Fe3Co4Ni2Si3 (P-3m1)

The starting structure is that of Co2FeSi (Fm-3m), with 1/3 of the Co replaced by Ni in one ordered arrangement.

Method
The DFT code relaxed the cell in PBE, with the DFT code's soft PAW datasets, plane waves to 420 eV, Gaussian smearing of 0.1 eV. That geometry also served for r2SCAN. A copy was also relaxed with the machine-learned potential MACE-MPA-0.

Computing times, on virtual CPUs of a shared Intel Xeon (Granite Rapids) server
Method | k-points | One run
PBE | 9×9×3 | 2.3 min on 2 CPUs
r2SCAN | 9×9×3 | 3.7 min on 2 CPUs
MACE-MPA-0 | n/a | under 1 s on 1 CPU
One run is the wall time to compute the 12-atom cell from scratch, at fixed geometry with those k-points, plus any analysis of its bands, orbitals and charges, which differs between methods.

A machine-learned potential finds that this structure, once disturbed, distorts and gains at least 10 meV per atom. Bulk Fe3Co4Ni2Si3 was computed with parallel spins. At its relaxed geometry under PBE, the lower of two antiparallel starts ends within 15 meV per magnetic atom, so the true order is left open.

Structure
The crystal is trigonal (P-3m1). Its primitive cell in POSCAR format:
Fe3Co4Ni2Si3
1.0
3.9729 0 0
-1.9865 3.4407 0
0 0 9.7895
Si Fe Co Ni
3 3 4 2
Direct
0.3333 0.6667 0.8302
0 0 0.5
0.6667 0.3333 0.1698
0 0 0
0.6667 0.3333 0.6713
0.3333 0.6667 0.3287
0 0 0.754
0.6667 0.3333 0.9191
0.3333 0.6667 0.0809
0 0 0.246
0.6667 0.3333 0.4211
0.3333 0.6667 0.5789

Properties
Method | Formation energy (eV/atom) | Spin moment per atom (μB) | Volume per atom (Å³) | Bulk modulus (GPa)
PBE | −0.322 | 1.12 | 11.15 | n/a
MACE-MPA-0 | −0.316 | n/a | 11.16 | 214
r2SCAN | n/a | 1.28 | n/a | n/a

It has no band gap in PBE, and the states at the Fermi level are mainly Fe d and Co d.

Stability
At 0 K, MACE-MPA-0 finds no imaginary vibration in a supercell of 48 atoms.